Relaxed structures: MgCd2SeTe2

In MgCd2SeTe2, one Te atom in 12 (site 4 of 4) was replaced by Cl or Sb. All runs used one cell of 36 atoms, in which the atoms and the lattice relaxed.

MgCd2SeTe2 (P3m1), relaxed in r2SCAN:
{"group": "P3m1", "cell": {"a": 4.508, "c": 22.068}, "sites": [["Cd", "1a", 0, 0, 0.0071], ["Cd", "1a", 0, 0, 0.5006], ["Cd", "1b", "1/3", "2/3", 0.8316], ["Cd", "1c", "2/3", "1/3", 0.6556], ["Mg", "1b", "1/3", "2/3", 0.3266], ["Mg", "1c", "2/3", "1/3", 0.1792], ["Se", "1a", 0, 0, 0.6208], ["Se", "1c", "2/3", "1/3", 0.296], ["Te", "1a", 0, 0, 0.1353], ["Te", "1b", "1/3", "2/3", 0.4532], ["Te", "1b", "1/3", "2/3", 0.9596], ["Te", "1c", "2/3", "1/3", 0.7843]]}

MgCd2SeTe2 (P3m1), relaxed in PBEsol:
{"group": "P3m1", "cell": {"a": 4.476, "c": 21.865}, "sites": [["Cd", "1a", 0, 0, 0.006], ["Cd", "1a", 0, 0, 0.5011], ["Cd", "1b", "1/3", "2/3", 0.8312], ["Cd", "1c", "2/3", "1/3", 0.6558], ["Mg", "1b", "1/3", "2/3", 0.3269], ["Mg", "1c", "2/3", "1/3", 0.1789], ["Se", "1a", 0, 0, 0.6215], ["Se", "1c", "2/3", "1/3", 0.2965], ["Te", "1a", 0, 0, 0.1341], ["Te", "1b", "1/3", "2/3", 0.4542], ["Te", "1b", "1/3", "2/3", 0.9591], ["Te", "1c", "2/3", "1/3", 0.7845]]}

MgCd2SeTe2 (P3m1), relaxed in r2SCAN+D3(BJ):
{"group": "P3m1", "cell": {"a": 4.481, "c": 21.939}, "sites": [["Cd", "1a", 0, 0, 0.0072], ["Cd", "1a", 0, 0, 0.5006], ["Cd", "1b", "1/3", "2/3", 0.8316], ["Cd", "1c", "2/3", "1/3", 0.6554], ["Mg", "1b", "1/3", "2/3", 0.3264], ["Mg", "1c", "2/3", "1/3", 0.1794], ["Se", "1a", 0, 0, 0.6209], ["Se", "1c", "2/3", "1/3", 0.2963], ["Te", "1a", 0, 0, 0.1355], ["Te", "1b", "1/3", "2/3", 0.453], ["Te", "1b", "1/3", "2/3", 0.9596], ["Te", "1c", "2/3", "1/3", 0.7841]]}

MgCd2SeTe2 (P3m1), relaxed in HSE12:
{"group": "P3m1", "cell": {"a": 4.505, "c": 22.047}, "sites": [["Cd", "1a", 0, 0, 0.4996], ["Cd", "1a", 0, 0, 0.9931], ["Cd", "1b", "1/3", "2/3", 0.1684], ["Cd", "1c", "2/3", "1/3", 0.3441], ["Mg", "1b", "1/3", "2/3", 0.6733], ["Mg", "1c", "2/3", "1/3", 0.8208], ["Se", "1a", 0, 0, 0.3793], ["Se", "1c", "2/3", "1/3", 0.7041], ["Te", "1a", 0, 0, 0.8648], ["Te", "1b", "1/3", "2/3", 0.0402], ["Te", "1b", "1/3", "2/3", 0.5468], ["Te", "1c", "2/3", "1/3", 0.2154]]}

MgCd2SeTe2 (P3m1), relaxed in HSE06:
{"group": "P3m1", "cell": {"a": 4.512, "c": 22.082}, "sites": [["Cd", "1a", 0, 0, 0.4997], ["Cd", "1a", 0, 0, 0.993], ["Cd", "1b", "1/3", "2/3", 0.1684], ["Cd", "1c", "2/3", "1/3", 0.3442], ["Mg", "1b", "1/3", "2/3", 0.6734], ["Mg", "1c", "2/3", "1/3", 0.8208], ["Se", "1a", 0, 0, 0.3793], ["Se", "1c", "2/3", "1/3", 0.704], ["Te", "1a", 0, 0, 0.8647], ["Te", "1b", "1/3", "2/3", 0.0402], ["Te", "1b", "1/3", "2/3", 0.5469], ["Te", "1c", "2/3", "1/3", 0.2154]]}

Cl substituting for Te (site 4 of 4) in MgCd2SeTe2 (P3m1), 1 in 12, relaxed in r2SCAN (doubtful: the k-mesh, or the interpolation on it, may be too coarse):
{"group": "P31m", "cell": {"a": 7.797, "c": 22.085}, "sites": [["Cd", "1a", 0, 0, 0.168], ["Cd", "2b", "1/3", "2/3", 0.1696], ["Cd", "3c", 0, 0.3329, 0.3456], ["Cd", "3c", 0, 0.667, 0.4985], ["Cd", "3c", 0, 0.6703, 0.9934], ["Cl", "1a", 0, 0, 0.0391], ["Mg", "1a", 0, 0, 0.6731], ["Mg", "2b", "1/3", "2/3", 0.6726], ["Mg", "3c", 0, 0.3354, 0.8205], ["Se", "3c", 0, 0.3339, 0.7043], ["Se", "3c", 0, 0.6668, 0.3785], ["Te", "1a", 0, 0, 0.547], ["Te", "2b", "1/3", "2/3", 0.0409], ["Te", "2b", "1/3", "2/3", 0.5465], ["Te", "3c", 0, 0.3324, 0.215], ["Te", "3c", 0, 0.6696, 0.8655]]}

Cl substituting for Te (site 4 of 4) in MgCd2SeTe2 (P3m1), 1 in 12, relaxed in PBEsol (doubtful: the k-mesh, or the interpolation on it, may be too coarse):
{"group": "P31m", "cell": {"a": 7.74, "c": 21.883}, "sites": [["Cd", "1a", 0, 0, 0.168], ["Cd", "2b", "1/3", "2/3", 0.1699], ["Cd", "3c", 0, 0.3327, 0.3452], ["Cd", "3c", 0, 0.6671, 0.498], ["Cd", "3c", 0, 0.6704, 0.9945], ["Cl", "1a", 0, 0, 0.0397], ["Mg", "1a", 0, 0, 0.6729], ["Mg", "2b", "1/3", "2/3", 0.6723], ["Mg", "3c", 0, 0.3359, 0.8208], ["Se", "3c", 0, 0.334, 0.7038], ["Se", "3c", 0, 0.6666, 0.3778], ["Te", "1a", 0, 0, 0.5459], ["Te", "2b", "1/3", "2/3", 0.0415], ["Te", "2b", "1/3", "2/3", 0.5454], ["Te", "3c", 0, 0.3324, 0.2149], ["Te", "3c", 0, 0.6701, 0.8668]]}

Cl substituting for Te (site 4 of 4) in MgCd2SeTe2 (P3m1), 1 in 12, relaxed in r2SCAN+D3(BJ) (doubtful: the k-mesh, or the interpolation on it, may be too coarse):
{"group": "P31m", "cell": {"a": 7.749, "c": 21.947}, "sites": [["Cd", "1a", 0, 0, 0.1673], ["Cd", "2b", "1/3", "2/3", 0.1695], ["Cd", "3c", 0, 0.3327, 0.3455], ["Cd", "3c", 0, 0.667, 0.4984], ["Cd", "3c", 0, 0.6717, 0.9935], ["Cl", "1a", 0, 0, 0.0401], ["Mg", "1a", 0, 0, 0.6734], ["Mg", "2b", "1/3", "2/3", 0.6728], ["Mg", "3c", 0, 0.3355, 0.8204], ["Se", "3c", 0, 0.334, 0.7041], ["Se", "3c", 0, 0.6665, 0.3783], ["Te", "1a", 0, 0, 0.5471], ["Te", "2b", "1/3", "2/3", 0.0409], ["Te", "2b", "1/3", "2/3", 0.5467], ["Te", "3c", 0, 0.332, 0.215], ["Te", "3c", 0, 0.6698, 0.8655]]}

Cl substituting for Te (site 4 of 4) in MgCd2SeTe2 (P3m1), 1 in 12, relaxed in HSE06 (doubtful: differences from other cells or methods may come from unequal k-meshes, smearings or other settings):
{"group": "P31m", "cell": {"a": 7.819, "c": 22.125}, "sites": [["Cd", "1a", 0, 0, 0.8279], ["Cd", "2b", "1/3", "2/3", 0.831], ["Cd", "3c", 0, 0.3306, 0.0073], ["Cd", "3c", 0, 0.3331, 0.5009], ["Cd", "3c", 0, 0.6668, 0.6539], ["Cl", "1a", 0, 0, 0.9606], ["Mg", "1a", 0, 0, 0.3271], ["Mg", "2b", "1/3", "2/3", 0.3276], ["Mg", "3c", 0, 0.664, 0.1802], ["Se", "3c", 0, 0.3333, 0.621], ["Se", "3c", 0, 0.6661, 0.296], ["Te", "1a", 0, 0, 0.453], ["Te", "2b", "1/3", "2/3", 0.4534], ["Te", "2b", "1/3", "2/3", 0.9596], ["Te", "3c", 0, 0.3295, 0.1351], ["Te", "3c", 0, 0.666, 0.7851]]}

Sb substituting for Te (site 4 of 4) in MgCd2SeTe2 (P3m1), 1 in 12, spin-polarized, relaxed in r2SCAN:
{"group": "P31m", "cell": {"a": 7.778, "c": 22.193}, "sites": [["Cd", "1a", 0, 0, 0.1667], ["Cd", "2b", "1/3", "2/3", 0.1685], ["Cd", "3c", 0, 0.3343, 0.3447], ["Cd", "3c", 0, 0.6666, 0.4994], ["Cd", "3c", 0, 0.6756, 0.992], ["Mg", "1a", 0, 0, 0.6729], ["Mg", "2b", "1/3", "2/3", 0.6731], ["Mg", "3c", 0, 0.332, 0.82], ["Sb", "1a", 0, 0, 0.0429], ["Se", "3c", 0, 0.3331, 0.7038], ["Se", "3c", 0, 0.6673, 0.3799], ["Te", "1a", 0, 0, 0.5471], ["Te", "2b", "1/3", "2/3", 0.0403], ["Te", "2b", "1/3", "2/3", 0.5472], ["Te", "3c", 0, 0.333, 0.2168], ["Te", "3c", 0, 0.6653, 0.8643]]}

Sb substituting for Te (site 4 of 4) in MgCd2SeTe2 (P3m1), 1 in 12, spin-polarized, relaxed in PBEsol:
{"group": "P31m", "cell": {"a": 7.722, "c": 21.983}, "sites": [["Cd", "1a", 0, 0, 0.1673], ["Cd", "2b", "1/3", "2/3", 0.1686], ["Cd", "3c", 0, 0.3344, 0.3444], ["Cd", "3c", 0, 0.6666, 0.4987], ["Cd", "3c", 0, 0.6752, 0.9932], ["Mg", "1a", 0, 0, 0.6726], ["Mg", "2b", "1/3", "2/3", 0.6728], ["Mg", "3c", 0, 0.3316, 0.8204], ["Sb", "1a", 0, 0, 0.0434], ["Se", "3c", 0, 0.3331, 0.7033], ["Se", "3c", 0, 0.6674, 0.3792], ["Te", "1a", 0, 0, 0.546], ["Te", "2b", "1/3", "2/3", 0.0408], ["Te", "2b", "1/3", "2/3", 0.5461], ["Te", "3c", 0, 0.3332, 0.2165], ["Te", "3c", 0, 0.6648, 0.8656]]}

Sb substituting for Te (site 4 of 4) in MgCd2SeTe2 (P3m1), 1 in 12, spin-polarized, relaxed in r2SCAN+D3(BJ):
{"group": "P31m", "cell": {"a": 7.729, "c": 22.066}, "sites": [["Cd", "1a", 0, 0, 0.1669], ["Cd", "2b", "1/3", "2/3", 0.1683], ["Cd", "3c", 0, 0.3344, 0.3448], ["Cd", "3c", 0, 0.6666, 0.4993], ["Cd", "3c", 0, 0.6758, 0.9918], ["Mg", "1a", 0, 0, 0.6731], ["Mg", "2b", "1/3", "2/3", 0.6733], ["Mg", "3c", 0, 0.3319, 0.8198], ["Sb", "1a", 0, 0, 0.0431], ["Se", "3c", 0, 0.3331, 0.7036], ["Se", "3c", 0, 0.6674, 0.3798], ["Te", "1a", 0, 0, 0.5474], ["Te", "2b", "1/3", "2/3", 0.0402], ["Te", "2b", "1/3", "2/3", 0.5474], ["Te", "3c", 0, 0.3332, 0.2169], ["Te", "3c", 0, 0.6651, 0.8642]]}
